Relaxed structures: NbMo3S8

In NbMo3S8, one Mo atom in 6 (site 1 of 3) was replaced by Al, In or Bi. All runs used one cell of 24 atoms, in which the atoms and the lattice relaxed.

Al substituting for Mo (site 1 of 3) in NbMo3S8 (Pmm2), 1 in 6, relaxed in r2SCAN+D3(BJ) (VASP):
{"group": "Amm2", "cell": {"a": 12.113, "b": 6.491, "c": 11.252}, "sites": [["Al", "2a", 0, 0, 0.6665], ["Mo", "2a", 0, 0, 0.1646], ["Mo", "4d", 0, 0.2472, 0.9173], ["Mo", "4e", 0.5, 0.25, 0.082], ["Nb", "2b", 0.5, 0, 0.336], ["Nb", "2b", 0.5, 0, 0.8357], ["S", "4c", 0.1248, 0, 0.333], ["S", "4c", 0.1254, 0, 0.8335], ["S", "4c", 0.3737, 0, 0.1645], ["S", "4c", 0.3738, 0, 0.6646], ["S", "8f", 0.1253, 0.2493, 0.0828], ["S", "8f", 0.371, 0.2499, 0.4191]]}

Al substituting for Mo (site 1 of 3) in NbMo3S8 (Pmm2), 1 in 6, relaxed in PBE+D3(BJ) (VASP):
{"group": "Amm2", "cell": {"a": 11.863, "b": 6.439, "c": 11.165}, "sites": [["Al", "2a", 0, 0, 0.6666], ["Mo", "2a", 0, 0, 0.1654], ["Mo", "4d", 0, 0.2483, 0.9169], ["Mo", "4e", 0.5, 0.25, 0.5825], ["Nb", "2b", 0.5, 0, 0.3351], ["Nb", "2b", 0.5, 0, 0.835], ["S", "4c", 0.1289, 0, 0.333], ["S", "4c", 0.1292, 0, 0.8336], ["S", "4c", 0.3696, 0, 0.1645], ["S", "4c", 0.3698, 0, 0.6646], ["S", "8f", 0.1292, 0.2491, 0.0827], ["S", "8f", 0.3673, 0.2498, 0.4192]]}

In substituting for Mo (site 1 of 3) in NbMo3S8 (Pmm2), 1 in 6, relaxed in r2SCAN+D3(BJ) (VASP):
{"group": "Amm2", "cell": {"a": 12.099, "b": 6.573, "c": 11.396}, "sites": [["In", "2a", 0, 0, 0.6665], ["Mo", "2a", 0, 0, 0.1623], ["Mo", "4d", 0, 0.2437, 0.9184], ["Mo", "4e", 0.5, 0.25, 0.0822], ["Nb", "2b", 0.5, 0, 0.3359], ["Nb", "2b", 0.5, 0, 0.8354], ["S", "4c", 0.1233, 0, 0.333], ["S", "4c", 0.1303, 0, 0.8435], ["S", "4c", 0.3745, 0, 0.6645], ["S", "4c", 0.3748, 0, 0.1644], ["S", "8f", 0.1303, 0.2343, 0.0778], ["S", "8f", 0.3722, 0.2498, 0.4192]]}

In substituting for Mo (site 1 of 3) in NbMo3S8 (Pmm2), 1 in 6, relaxed in PBE+D3(BJ) (VASP):
{"group": "Amm2", "cell": {"a": 11.844, "b": 6.516, "c": 11.303}, "sites": [["In", "2a", 0, 0, 0.6664], ["Mo", "2a", 0, 0, 0.1632], ["Mo", "4d", 0, 0.245, 0.918], ["Mo", "4e", 0.5, 0.2498, 0.5825], ["Nb", "2b", 0.5, 0, 0.3352], ["Nb", "2b", 0.5, 0, 0.8347], ["S", "4c", 0.1272, 0, 0.333], ["S", "4c", 0.1346, 0, 0.844], ["S", "4c", 0.3705, 0, 0.6646], ["S", "4c", 0.3708, 0, 0.1645], ["S", "8f", 0.1347, 0.2334, 0.0774], ["S", "8f", 0.3685, 0.2497, 0.4194]]}

Bi substituting for Mo (site 1 of 3) in NbMo3S8 (Pmm2), 1 in 6, relaxed in r2SCAN+D3(BJ) (VASP):
{"group": "Amm2", "cell": {"a": 12.036, "b": 6.636, "c": 11.503}, "sites": [["Bi", "2a", 0, 0, 0.6662], ["Mo", "2a", 0, 0, 0.1619], ["Mo", "4d", 0, 0.2426, 0.9188], ["Mo", "4e", 0.5, 0.2498, 0.5823], ["Nb", "2b", 0.5, 0, 0.3355], ["Nb", "2b", 0.5, 0, 0.8352], ["S", "4c", 0.1227, 0, 0.3331], ["S", "4c", 0.1317, 0, 0.8487], ["S", "4c", 0.3746, 0, 0.6645], ["S", "4c", 0.3751, 0, 0.1643], ["S", "8f", 0.1319, 0.2261, 0.0752], ["S", "8f", 0.3726, 0.2497, 0.4193]]}

Bi substituting for Mo (site 1 of 3) in NbMo3S8 (Pmm2), 1 in 6, relaxed in PBE+D3(BJ) (VASP):
{"group": "Amm2", "cell": {"a": 11.773, "b": 6.583, "c": 11.415}, "sites": [["Bi", "2a", 0, 0, 0.666], ["Mo", "2a", 0, 0, 0.1623], ["Mo", "4d", 0, 0.2431, 0.9186], ["Mo", "4e", 0.5, 0.2495, 0.5826], ["Nb", "2b", 0.5, 0, 0.335], ["Nb", "2b", 0.5, 0, 0.8345], ["S", "4c", 0.1264, 0, 0.3331], ["S", "4c", 0.1363, 0, 0.8494], ["S", "4c", 0.3705, 0, 0.6646], ["S", "4c", 0.3712, 0, 0.1644], ["S", "8f", 0.1367, 0.2247, 0.0747], ["S", "8f", 0.3689, 0.2496, 0.4194]]}
